Crystal record: GeSi3C (R-3m)

The starting structure is that of Si (Fd-3m), with 1/5 of the Si replaced by C and 1/5 of the Si replaced by Ge in one ordered arrangement.

Structure relaxed by r2SCAN in our DFT code. Relaxed separately: PBEsol (our DFT code) and the machine-learned potential PET-OMat-S.

Computing times, on virtual CPUs of a shared AMD EPYC server
Method | k-points | One run
r2SCAN (our DFT code) | 10×10×10 | 80 s on 1 CPU
r2SCAN (VASP) | 10×10×10 | not given
PBEsol (our DFT code) | 10×10×10 | 62 s on 1 CPU
r2SCAN+SOC (our DFT code) | 10×10×10 | 1.8 min on 2 CPUs
mBEEF (VASP) | 10×10×10 | not given
HISS (our DFT code) | 10×10×10 | 33 s on 16 CPUs
HSE06 (our DFT code) | 10×10×10 | 31 s on 16 CPUs
PET-OMat-S | n/a | under 1 s on 1 CPU
One run is the wall time to compute the 10-atom cell from scratch, at fixed geometry with those k-points, plus any analysis of its bands, orbitals and charges, which differs between methods.

The formation energy's elemental references include diamond-cubic C. The density of states is a broadened average over interpolated bands, and can be 20% or more from the value at the Fermi level itself.

data_GeSi3C
_symmetry_space_group_name_H-M 'R-3m'
_symmetry_Int_Tables_number 166
_cell_length_a 3.623
_cell_length_b 3.623
_cell_length_c 45.232
_cell_angle_alpha 90
_cell_angle_beta 90
_cell_angle_gamma 120
loop_
_atom_site_label
_atom_site_fract_x
_atom_site_fract_y
_atom_site_fract_z
C1 0 0 0.017
Si1 0 0 0.1765
Si2 0 0 0.4187
Si3 0 0 0.2283
Ge1 0 0 0.3656

At 0 K, PBEsol finds no imaginary vibration at the zone centre. In r2SCAN it is unstable against its elements.

Property | Method and value
Formation energy (eV/atom) | r2SCAN gives 0.394, PBEsol gives 0.388, PET-OMat-S gives 0.370
Volume per atom (Å³) | r2SCAN gives 17.14, PBEsol gives 17.01, PET-OMat-S gives 17.39
Bulk modulus (GPa) | PBEsol gives 98, PET-OMat-S gives 88
Density of states at E_F (states/eV per atom) | r2SCAN gives 0.05, PBEsol gives 0.07
Shear modulus (GPa) | PBEsol gives 64, PET-OMat-S gives 60
Debye temperature from elasticity (K) | PBEsol gives 565, PET-OMat-S gives 549
Highest phonon at Γ (cm⁻¹) | PBEsol gives 907, PET-OMat-S gives 858

It has no band gap in r2SCAN. It has none in HSE06 either.